Computed properties of PdCuIn2 (Fm-3m)

PdCuIn2 was derived from PdNiIn2 (Fm-3m) by replacing Ni by Cu.

How was it computed?
Structure relaxed by r2SCAN in our DFT code. Relaxed separately: the hybrid HSE06 (our DFT code) and PBEsol (our DFT code).

Computing times, on virtual CPUs of a shared Intel Xeon server
Method | k-points | One run
r2SCAN (our DFT code) | 10×10×10 | 78 s on 1 CPU
PBEsol (our DFT code) | 10×10×10 | 55 s on 1 CPU
r2SCAN (our DFT code, second run) | 10×10×10 | 40 s on 1 CPU
HSE06 (our DFT code) | 8×8×8 | 83 s on 4 CPUs
HSE12s (our DFT code) | 8×8×8 | 88 s on 4 CPUs
RPA@r2SCAN (VASP) | n/a | not given
One run is the wall time to compute the 4-atom cell from scratch, at fixed geometry with those k-points, plus any analysis of its bands, orbitals and charges, which differs between methods. The RPA's time for a cell covers about twenty starts of its program, on the primitive cell and several k-meshes, which count as one run.

A machine-learned potential finds that this structure, once disturbed, distorts and gains at least 10 meV per atom. HSE06 tends to make a metal's bands too wide and its moments too large, so a GGA is often nearer to measurement. The density of states is a broadened average over interpolated bands, and can be 20% or more from the value at the Fermi level itself.

Where are the atoms?
data_PdCuIn2
_symmetry_space_group_name_H-M 'Fm-3m'
_symmetry_Int_Tables_number 225
_cell_length_a 6.489
_cell_length_b 6.489
_cell_length_c 6.489
_cell_angle_alpha 90
_cell_angle_beta 90
_cell_angle_gamma 90
loop_
_atom_site_label
_atom_site_fract_x
_atom_site_fract_y
_atom_site_fract_z
Cu1 0 0 0
Pd1 0 0 0.5
In1 0.25 0.25 0.25

What does the calculation predict?
Property | r2SCAN | HSE06 | PBEsol
Formation energy (eV/atom) | −0.233 | −0.348 | −0.210
Volume per atom (Å³) | 17.08 | 17.25 | 16.81
Bulk modulus (GPa) | n/a | 105 | 115
Density of states at E_F (states/eV per atom) | 0.21 | 0.18 | 0.24
Shear modulus (GPa) | n/a | 27 | n/a
Highest phonon at Γ (cm⁻¹) | 139 | 138 | 143

It has no band gap in r2SCAN, and the states at the Fermi level are mainly In p and In s. It has none in HSE06 or HSE12s either.

What is known of its stability?
At 0 K, r2SCAN finds no imaginary vibration at the zone centre, though the machine-learned potential MACE-MPA-0 finds it unstable, with imaginary vibration in a supercell of 32 atoms (down to 37i cm⁻¹). The RPA's numerical error is about 5 meV per atom in a crystal with a clear gap and 15 in one without, or at times three times that, so it doesn't resolve smaller differences. In RPA@r2SCAN (VASP), at the r2SCAN geometry, this crystal's formation energy from the elements is −0.281 eV/atom.